Relaxed structures: MgZnO2

Shear strain was applied to MgZnO2 between [100] and [001]. The strain is the decrease of the right angle between them, in hundredths of a radian. Indices refer to the conventional cell of the ordered crystal (P-4m2). On the cubic axes of the simpler crystal in which Mg and Zn aren't told apart, [001] is of the type <100> and [100] is of the type <110>. Only the atoms relaxed in the strained cells.

MgZnO2 (P-4m2), relaxed in AM05 (SIESTA):
{"group": "P-4m2", "cell": {"a": 3.261, "c": 4.512}, "sites": [["Mg", "1a", 0, 0, 0], ["O", "2g", 0, 0.5, 0.2491], ["Zn", "1c", 0.5, 0.5, 0.5]]}

MgZnO2 (P-4m2), +1.8% shear strain between [100] and [001], relaxed in LDA (VASP):
{"group": "Pm", "cell": {"a": 3.216, "b": 3.216, "c": 4.429, "beta": 91.03}, "sites": [["Mg", "1a", 0.9975, 0, 0], ["O", "1a", 0.5025, 0, 0.2479], ["O", "1b", 0.003, 0.5, 0.7521], ["Zn", "1b", 0.4971, 0.5, 0.5]]}

MgZnO2 (P-4m2), +1.8% shear strain between [100] and [001], relaxed in AM05 (SIESTA):
{"group": "Pm", "cell": {"a": 3.262, "b": 3.262, "c": 4.511, "beta": 91.03}, "sites": [["Mg", "1a", 0.9974, 0, 0.9999], ["O", "1a", 0.5023, 0, 0.2492], ["O", "1b", 0.003, 0.5, 0.7509], ["Zn", "1b", 0.4973, 0.5, 0.4999]]}

MgZnO2 (P-4m2), +3.6% shear strain between [100] and [001], relaxed in LDA (VASP):
{"group": "Pm", "cell": {"a": 3.217, "b": 3.216, "c": 4.429, "beta": 92.06}, "sites": [["Mg", "1a", 0.9949, 0, 0.9998], ["O", "1a", 0.505, 0, 0.2481], ["O", "1b", 0.0059, 0.5, 0.7522], ["Zn", "1b", 0.4942, 0.5, 0.4999]]}

MgZnO2 (P-4m2), +3.6% shear strain between [100] and [001], relaxed in AM05 (SIESTA):
{"group": "Pm", "cell": {"a": 3.262, "b": 3.262, "c": 4.511, "beta": 92.06}, "sites": [["Mg", "1a", 0.9947, 0, 0.9998], ["O", "1a", 0.5045, 0, 0.2493], ["O", "1b", 0.006, 0.5, 0.751], ["Zn", "1b", 0.4948, 0.5, 0.4998]]}

MgZnO2 (P-4m2), +5.4% shear strain between [100] and [001], relaxed in LDA (VASP):
{"group": "Pm", "cell": {"a": 3.217, "b": 3.216, "c": 4.43, "beta": 93.09}, "sites": [["Mg", "1a", 0.9924, 0, 0.9996], ["O", "1a", 0.5074, 0, 0.2483], ["O", "1b", 0.0089, 0.5, 0.7523], ["Zn", "1b", 0.4913, 0.5, 0.4997]]}

MgZnO2 (P-4m2), +5.4% shear strain between [100] and [001], relaxed in AM05 (SIESTA):
{"group": "Pm", "cell": {"a": 3.263, "b": 3.262, "c": 4.512, "beta": 93.09}, "sites": [["Mg", "1a", 0.992, 0, 0.9996], ["O", "1a", 0.5067, 0, 0.2496], ["O", "1b", 0.0091, 0.5, 0.7512], ["Zn", "1b", 0.4922, 0.5, 0.4996]]}
